Computed properties of SnGe2O4 (Pmc21)

SnGe2O4 was modelled from Pb3O4 (Pbam) by replacing 33.3% of the Pb by Ge in an ordered pattern, then replacing Ge by Sn, then replacing Pb by Ge.

The geometry is from r2SCAN (VASP, 520 eV cutoff) under symmetry constraints. Single-point runs followed with the hybrid HSE06 (VASP). Values from PBEsol (Quantum ESPRESSO) follow a separate relaxation.

Computing times, on virtual CPUs of a shared Intel Xeon server
Method | k-points | One run
r2SCAN (VASP) | 4×4×5 | not given
PBEsol (Quantum ESPRESSO) | 4×4×5 | 6.3 min on 16 CPUs
MS2 (VASP) | 4×4×5 | not given
MVS (VASP) | 4×4×5 | not given
HSE06 (VASP) | 2×2×3 | not given
One run is the wall time to compute the 28-atom cell from scratch, at fixed geometry with those k-points, plus any analysis of its bands, orbitals and charges, which differs between methods.

data_SnGe2O4
_symmetry_space_group_name_H-M 'Pmc21'
_symmetry_Int_Tables_number 26
_cell_length_a 5.734
_cell_length_b 8.457
_cell_length_c 7.952
_cell_angle_alpha 90
_cell_angle_beta 90
_cell_angle_gamma 90
loop_
_atom_site_label
_atom_site_fract_x
_atom_site_fract_y
_atom_site_fract_z
O1 0 0.6507 0.1209
O2 0 0.1552 0.3736
O3 0.5 0.6358 0.1147
O4 0.5 0.1346 0.4075
O5 0.2407 0.0869 0.6699
O6 0.2602 0.4099 0.3352
Ge1 0.2492 0.7486 0.0059
Sn1 0 0.3863 0.1447
Ge2 0 0.087 0.8348
Sn2 0.5 0.088 0.1228
Ge3 0.5 0.5669 0.359

Sn has 4 O at 2.13 to 2.67 Å.

At 0 K, the machine-learned potential MACE-MPA-0 finds no imaginary vibration in a supercell of 56 atoms.

Property | r2SCAN | HSE06 | PBEsol
Band gap (eV) | 1.87 | 2.31 | 1.36
Formation energy (eV/atom) | −1.546 | n/a | −1.492
Volume per atom (Å³) | 13.77 | n/a | 13.64
Harmonic-mean electron mass (m_e) | 0.634 | n/a | n/a
Harmonic-mean hole mass (m_e) | 0.89 | n/a | n/a

In r2SCAN the gap is nearly direct; the valence edge is mainly O p and Ge s; the conduction edge is mainly Sn p and O p.